Computed properties of LaSm (R-3m)

This crystal was built from CaSm (C2/m; itself made from Sm by substitution) by replacing Ca by La.

We optimised the atoms and lattice with plane-wave PBE in VASP, keeping the symmetry. We then ran all-electron PBEsol (FLEUR) on the result. For comparison we relaxed it with the machine-learned potential MACE-MPA-0.

Computing times, on virtual CPUs of a shared server
Method | k-points | One run
PBE (VASP) | 12×12×12 | not given
PBEsol (FLEUR) | 12×12×12 | 30 min on 2 CPUs
MACE-MPA-0 | n/a | under 1 s on 1 CPU
One run is the wall time to compute the 2-atom cell from scratch, at fixed geometry with those k-points, plus any analysis of its bands, orbitals and charges, which differs between methods.

The density of states is a broadened average over interpolated bands, and can be 20% or more from the value at the Fermi level itself. PBE: Without U the 4f levels lie too near the Fermi level. PBEsol: The open 4f shell is treated as ordinary bands, which puts it at or too near the Fermi level, so gaps aren't realistic. The Fermi velocity is from interpolated bands, which at times puts it 10 to 20% too low. The spins were started parallel, and another order may lie lower.

Formation energy (eV/atom): PBE gives 0.021, MACE-MPA-0 gives 0.005
Spin moment per atom (μB): PBE gives 3.31, PBEsol gives 3.26
Volume per atom (Å³): PBE gives 37.19, MACE-MPA-0 gives 35.45
Bulk modulus (GPa): MACE-MPA-0 gives 29
Density of states at E_F (states/eV per atom): PBE gives 4.42, PBEsol gives 5.02
Mean Fermi velocity (10⁵ m/s): PBE gives 1.1, PBEsol gives 1.0

It has no band gap in PBE, and the states at the Fermi level are mainly Sm f.

At 0 K, MACE-MPA-0 finds no imaginary vibration in a supercell of 64 atoms. In PBE it is unstable against its elements.

The crystal is trigonal (R-3m). Its primitive cell in fractional coordinates:
a, b, c = 3.735, 3.735, 6.523 Å; α, β, γ = 106.64°, 106.64°, 60°
La 0 0 0
Sm 0.5 0.5 0.5